Relaxed structures: InGaAlN3

Films of InGaAlN3 with (010) faces were cut to different thicknesses. Each has the bulk's composition, and bare surfaces. Indices refer to the conventional cell of the ordered crystal (Cm). The in-plane lattice was held at the bulk's, and all atoms relaxed.

The (010) surface of InGaAlN3 (Cm), 4.9 Å film, relaxed in PBEsol (Quantum ESPRESSO):
18
Lattice="9.8012 -0.0001 0 -0.0001 4.6209 0 0 0 16.2472" pbc="T T F"
N 9.766 3.188 6.412
N 3.153 3.522 6.524
N 6.688 3.454 6.479
In 4.902 2.451 6.563
Al 8.163 2.439 6.71
Ga 1.633 2.483 6.695
N 4.875 0.908 8.124
N 1.772 1.126 8.124
N 8.054 1.176 8.124
In 0 4.578 8.124
Al 3.254 4.572 8.124
Ga 6.545 4.552 8.124
Al 8.163 2.439 9.537
Ga 1.633 2.483 9.553
In 4.902 2.451 9.684
N 3.153 3.522 9.723
N 9.766 3.188 9.835
N 6.688 3.454 9.768

The (010) surface of InGaAlN3 (Cm), 6.5 Å film, relaxed in PBEsol (Quantum ESPRESSO):
24
Lattice="9.8012 -0.0001 0 -0.0001 4.6209 0 0 0 17.8707" pbc="T T F"
N 9.77 3.176 6.426
N 3.145 3.519 6.538
N 6.696 3.471 6.493
In 4.905 2.475 6.593
Ga 1.638 2.479 6.761
Al 8.162 2.462 6.781
In 9.796 4.599 8.028
N 4.868 0.931 8.075
N 1.774 1.144 8.14
Al 3.25 4.59 8.067
Ga 6.549 4.594 8.06
N 8.055 1.215 8.156
N 3.154 3.526 9.715
N 6.674 3.454 9.731
Ga 1.648 2.284 9.81
In 4.895 2.288 9.843
Al 8.151 2.28 9.804
N 9.768 3.241 9.795
Al 3.261 0.152 11.09
Ga 6.539 0.169 11.11
In 0.005 0.165 11.277
N 8.045 1.209 11.333
N 4.87 0.865 11.445
N 1.795 1.16 11.378

The (010) surface of InGaAlN3 (Cm), 8.1 Å film, relaxed in PBEsol (Quantum ESPRESSO):
30
Lattice="9.8012 -0.0001 0 -0.0001 4.6209 0 0 0 19.4943" pbc="T T F"
N 9.77 3.18 6.402
N 6.699 3.48 6.499
In 4.907 2.494 6.571
N 3.145 3.532 6.558
Ga 1.634 2.493 6.748
Al 8.164 2.467 6.767
In 9.797 4.602 8.029
N 4.871 0.93 8.054
N 1.775 1.154 8.137
N 8.054 1.218 8.15
Al 3.249 4.593 8.107
Ga 6.553 4.586 8.094
Ga 1.655 2.301 9.747
In 4.889 2.274 9.747
Al 8.146 2.283 9.747
N 9.762 3.259 9.747
N 6.673 3.488 9.747
N 3.159 3.576 9.747
N 8.054 1.218 11.344
N 4.871 0.93 11.441
N 1.775 1.154 11.357
Al 3.249 4.593 11.387
Ga 6.553 4.586 11.4
In 9.797 4.602 11.465
Ga 1.634 2.493 12.746
Al 8.164 2.467 12.727
In 4.907 2.494 12.923
N 3.145 3.532 12.936
N 6.699 3.48 12.995
N 9.77 3.18 13.093

The (010) surface of InGaAlN3 (Cm), 9.7 Å film, relaxed in PBEsol (Quantum ESPRESSO):
36
Lattice="9.8012 -0.0001 0 -0.0001 4.6209 0 0 0 21.1179" pbc="T T F"
N 9.77 3.174 6.4
N 6.701 3.485 6.508
In 4.907 2.5 6.568
N 3.143 3.537 6.56
Ga 1.637 2.493 6.754
Al 8.163 2.47 6.781
N 4.871 0.938 8.045
In 9.798 4.611 8.006
N 1.775 1.157 8.143
Al 3.249 4.601 8.103
Ga 6.552 4.599 8.092
N 8.055 1.225 8.167
In 4.891 2.287 9.749
N 9.765 3.253 9.723
N 6.676 3.495 9.747
N 3.155 3.574 9.745
Ga 1.659 2.296 9.772
Al 8.144 2.289 9.779
Al 3.243 4.599 11.339
Ga 6.56 4.607 11.346
N 4.864 0.943 11.395
N 1.776 1.184 11.371
N 8.056 1.263 11.373
In 9.791 4.597 11.369
Ga 1.652 2.289 13.026
Al 8.15 2.291 13.015
N 3.154 3.535 12.951
N 6.675 3.468 12.975
In 4.897 2.301 13.112
N 9.771 3.249 13.072
Al 3.263 0.159 14.337
Ga 6.538 0.182 14.363
In 0.006 0.19 14.55
N 1.801 1.174 14.61
N 8.044 1.226 14.558
N 4.869 0.864 14.718
